Relaxed structures: Y3Sc4InN8

One point defect at a time was put into Y3Sc4InN8: Sc vacancy (site 1 of 4); Sc-on-Y antisite (site 1 of 3). The perfect cell has 32 atoms. Its lattice was held, and the atoms relaxed.

Y3Sc4InN8 (Cm), relaxed in r2SCAN:
{"group": "Cm", "cell": {"a": 21.63, "b": 3.31, "c": 5.736, "beta": 95.42}, "sites": [["In", "2a", 0.4992, 0, 0.4976], ["N", "2a", 0.0589, 0, 0.6815], ["N", "2a", 0.06, 0.5, 0.1843], ["N", "2a", 0.1833, 0.5, 0.5501], ["N", "2a", 0.1862, 0, 0.0698], ["N", "2a", 0.3174, 0.5, 0.9372], ["N", "2a", 0.3198, 0, 0.4451], ["N", "2a", 0.4354, 0.5, 0.3052], ["N", "2a", 0.4372, 0, 0.8272], ["Sc", "2a", 0.1228, 0, 0.3697], ["Sc", "2a", 0.3785, 0, 0.1278], ["Sc", "2a", 0.3789, 0.5, 0.628], ["Sc", "2a", 0.4972, 0.5, 0.0055], ["Y", "2a", 0.1208, 0.5, 0.8703], ["Y", "2a", 0.2521, 0.5, 0.2513], ["Y", "2a", 0.2524, 0, 0.7494]]}

Y3Sc4InN8 (Cm), relaxed in PBEsol:
{"group": "Cm", "cell": {"a": 21.479, "b": 3.289, "c": 5.697, "beta": 95.46}, "sites": [["In", "2a", 0.0009, 0.5, 0.5022], ["N", "2a", 0.0631, 0.5, 0.1715], ["N", "2a", 0.0651, 0, 0.6955], ["N", "2a", 0.1801, 0.5, 0.5544], ["N", "2a", 0.1827, 0, 0.0629], ["N", "2a", 0.3138, 0.5, 0.9299], ["N", "2a", 0.3168, 0, 0.4507], ["N", "2a", 0.4399, 0, 0.8171], ["N", "2a", 0.4409, 0.5, 0.3175], ["Sc", "2a", 0.0026, 0, 0.9942], ["Sc", "2a", 0.1211, 0, 0.3716], ["Sc", "2a", 0.1215, 0.5, 0.872], ["Sc", "2a", 0.377, 0.5, 0.6308], ["Y", "2a", 0.2476, 0.5, 0.2508], ["Y", "2a", 0.2477, 0, 0.7487], ["Y", "2a", 0.3791, 0, 0.1302]]}

Y3Sc4InN8 (Cm), relaxed in r2SCAN+D3(BJ):
{"group": "Cm", "cell": {"a": 21.55, "b": 3.298, "c": 5.714, "beta": 95.4}, "sites": [["In", "2a", 0.0009, 0.5, 0.5023], ["N", "2a", 0.0628, 0.5, 0.1731], ["N", "2a", 0.0646, 0, 0.6948], ["N", "2a", 0.1801, 0.5, 0.555], ["N", "2a", 0.1825, 0, 0.0628], ["N", "2a", 0.3138, 0.5, 0.9301], ["N", "2a", 0.3167, 0, 0.45], ["N", "2a", 0.4401, 0, 0.8155], ["N", "2a", 0.4412, 0.5, 0.3184], ["Sc", "2a", 0.0027, 0, 0.9947], ["Sc", "2a", 0.121, 0, 0.372], ["Sc", "2a", 0.1215, 0.5, 0.8722], ["Sc", "2a", 0.3773, 0.5, 0.6301], ["Y", "2a", 0.2477, 0.5, 0.2507], ["Y", "2a", 0.2479, 0, 0.7486], ["Y", "2a", 0.3792, 0, 0.1296]]}

A neutral Sc vacancy (site 1 of 4) in Y3Sc4InN8 (Cm), 32-atom cell, spin-polarized, relaxed in r2SCAN:
31
Lattice="0 6.6195 0 0.5221 3.3098 -5.7118 -10.8151 -1.6549 0.0363" pbc="T T T"
Sc 0.44 6.614 -5.696
N -6.28 4.966 -5.321
N -6.329 8.278 -5.294
Sc -2.113 4.915 -4.972
Sc -2.106 8.321 -4.976
N -8.984 3.405 -4.545
N -9.003 6.52 -4.537
Y -4.973 3.305 -4.26
Y -4.943 6.623 -4.253
N -1.017 6.616 -3.957
N -1.15 3.308 -3.841
Sc -7.914 1.666 -3.603
Sc -7.79 4.958 -3.577
N -3.641 1.651 -3.167
N -3.644 4.969 -3.161
In 0.237 4.953 -2.906
In 0.229 8.29 -2.901
N -6.585 3.306 -2.52
N -6.575 6.625 -2.519
Sc -2.461 3.31 -2.111
N -9.254 4.969 -1.974
Sc -2.33 6.614 -2.034
N -9.386 1.659 -1.798
Y -5.25 1.65 -1.413
Y -5.23 4.971 -1.402
N -1.352 1.765 -1.045
N -1.355 4.851 -1.046
Y -8.214 -0.03 -0.717
Y -8.208 3.344 -0.71
N -3.878 -0.003 -0.329
N -3.94 3.31 -0.33

A neutral Sc vacancy (site 1 of 4) in Y3Sc4InN8 (Cm), 32-atom cell, spin-polarized, relaxed in PBEsol (doubtful):
31
Lattice="0 6.5785 0 0.5209 3.2892 -5.6734 -10.7392 -1.6446 0.0405" pbc="T T T"
Sc 0.446 6.579 -5.652
N -6.229 4.934 -5.283
N -6.28 8.226 -5.255
Sc -2.097 4.887 -4.936
Sc -2.093 8.268 -4.937
N -8.919 3.389 -4.515
N -8.923 6.479 -4.512
Y -4.934 3.285 -4.229
Y -4.906 6.581 -4.221
N -1.02 6.576 -3.936
N -1.144 3.288 -3.821
Sc -7.865 1.648 -3.582
Sc -7.739 4.933 -3.554
N -3.613 1.639 -3.145
N -3.617 4.939 -3.14
In 0.231 4.922 -2.883
In 0.23 8.237 -2.885
N -6.531 3.283 -2.5
N -6.529 6.585 -2.499
Sc -2.439 3.288 -2.09
Sc -2.308 6.575 -2.013
N -9.186 4.936 -1.948
N -9.312 1.646 -1.777
Y -5.212 1.64 -1.402
Y -5.194 4.939 -1.391
N -1.351 1.753 -1.033
N -1.352 4.823 -1.032
Y -8.156 -0.03 -0.708
Y -8.149 3.322 -0.706
N -3.852 -0.002 -0.326
N -3.914 3.289 -0.327

A neutral Sc vacancy (site 1 of 4) in Y3Sc4InN8 (Cm), 32-atom cell, spin-polarized, relaxed in r2SCAN+D3(BJ):
31
Lattice="0 6.5956 0 0.5196 3.2978 -5.69 -10.775 -1.6489 0.035" pbc="T T T"
Sc 0.44 6.586 -5.674
N -6.259 4.948 -5.301
N -6.306 8.248 -5.273
Sc -2.104 4.898 -4.955
Sc -2.096 8.291 -4.958
N -8.955 3.39 -4.53
N -8.977 6.497 -4.518
Y -4.952 3.294 -4.245
Y -4.925 6.6 -4.237
N -1.016 6.591 -3.943
N -1.142 3.296 -3.83
Sc -7.887 1.662 -3.586
Sc -7.76 4.938 -3.564
N -3.625 1.645 -3.156
N -3.628 4.952 -3.15
In 0.22 1.665 -2.885
In 0.231 4.934 -2.894
N -6.565 3.295 -2.511
N -6.553 6.602 -2.511
Sc -2.45 3.298 -2.104
N -9.225 4.951 -1.969
Sc -2.32 6.591 -2.029
N -9.35 1.654 -1.79
Y -5.23 1.645 -1.408
Y -5.21 4.954 -1.397
N -1.343 1.756 -1.043
N -1.342 4.837 -1.043
Y -8.183 -0.03 -0.714
Y -8.18 3.333 -0.707
N -3.863 -0.002 -0.33
N -3.922 3.298 -0.33

A neutral Sc-on-Y antisite (site 1 of 3) in Y3Sc4InN8 (Cm), 32-atom cell, relaxed in r2SCAN:
32
Lattice="0 6.6195 0 0.5221 3.3098 -5.7118 -10.8151 -1.6549 0.0363" pbc="T T T"
Sc 0.459 3.31 -5.674
Sc 0.448 6.619 -5.68
N -6.263 4.921 -5.261
N -6.264 8.318 -5.26
Sc -2.207 4.945 -4.968
Sc -2.205 8.293 -4.968
N -9.093 3.312 -4.628
N -9.079 6.618 -4.637
Sc -5.007 3.31 -4.272
Y -4.961 6.619 -4.256
N -1.035 3.308 -3.962
N -1.048 6.621 -3.95
Sc -7.797 1.662 -3.576
Sc -7.804 4.958 -3.576
N -3.643 1.691 -3.182
N -3.643 4.928 -3.183
In 0.248 4.964 -2.868
In 0.255 8.275 -2.868
N -6.569 3.309 -2.583
N -6.614 6.621 -2.551
Sc -2.458 3.309 -2.139
Sc -2.409 6.62 -2.122
N -9.364 1.662 -1.778
N -9.354 4.958 -1.783
Y -5.22 1.654 -1.417
Y -5.221 4.965 -1.417
N -1.28 1.642 -0.99
N -1.284 4.978 -0.99
Y -8.118 0.001 -0.705
Y -8.119 3.309 -0.712
N -3.965 0 -0.287
N -3.922 3.31 -0.348

A neutral Sc-on-Y antisite (site 1 of 3) in Y3Sc4InN8 (Cm), 32-atom cell, relaxed in PBEsol:
32
Lattice="0 6.5785 0 0.5209 3.2892 -5.6734 -10.7392 -1.6446 0.0405" pbc="T T T"
Sc 0.462 3.29 -5.636
Sc 0.452 6.578 -5.641
N -6.215 4.89 -5.221
N -6.216 8.267 -5.221
Sc -2.187 4.915 -4.933
Sc -2.186 8.241 -4.934
N -9.024 3.291 -4.6
N -9.01 6.577 -4.609
Sc -4.963 3.29 -4.242
Y -4.921 6.578 -4.226
N -1.036 3.288 -3.938
N -1.049 6.58 -3.928
Sc -7.739 1.652 -3.551
Sc -7.744 4.927 -3.551
N -3.615 1.68 -3.156
N -3.614 4.898 -3.157
In 0.244 4.934 -2.847
In 0.252 8.223 -2.848
N -6.524 3.288 -2.565
N -6.57 6.58 -2.535
Sc -2.438 3.289 -2.12
Sc -2.397 6.579 -2.106
N -9.293 1.651 -1.756
N -9.285 4.927 -1.761
Y -5.184 1.645 -1.406
Y -5.184 4.934 -1.406
N -1.277 1.633 -0.975
N -1.281 4.946 -0.974
Y -8.059 0.001 -0.699
Y -8.057 3.289 -0.707
N -3.94 0 -0.283
N -3.897 3.289 -0.345

A neutral Sc-on-Y antisite (site 1 of 3) in Y3Sc4InN8 (Cm), 32-atom cell, relaxed in r2SCAN+D3(BJ):
32
Lattice="0 6.5956 0 0.5196 3.2978 -5.69 -10.775 -1.6489 0.035" pbc="T T T"
Sc 0.459 3.298 -5.654
Sc 0.448 6.595 -5.66
N -6.239 4.903 -5.242
N -6.241 8.288 -5.241
Sc -2.197 8.262 -4.95
Sc -2.198 4.928 -4.95
N -9.06 3.3 -4.61
N -9.046 6.594 -4.619
Sc -4.986 3.298 -4.255
Y -4.943 6.595 -4.24
N -1.031 3.296 -3.946
N -1.045 6.597 -3.936
Sc -7.773 1.656 -3.562
Sc -7.778 4.94 -3.562
N -3.629 1.686 -3.171
N -3.629 4.909 -3.172
In 0.243 4.946 -2.856
In 0.251 8.245 -2.857
N -6.546 3.297 -2.574
N -6.592 6.597 -2.542
Sc -2.447 3.297 -2.13
Sc -2.403 6.596 -2.114
N -9.33 1.656 -1.772
N -9.321 4.94 -1.776
Y -5.202 1.649 -1.412
Y -5.202 4.947 -1.412
N -1.275 1.636 -0.988
N -1.278 4.959 -0.988
Y -8.088 0.001 -0.702
Y -8.087 3.297 -0.71
N -3.948 0 -0.288
N -3.905 3.298 -0.347
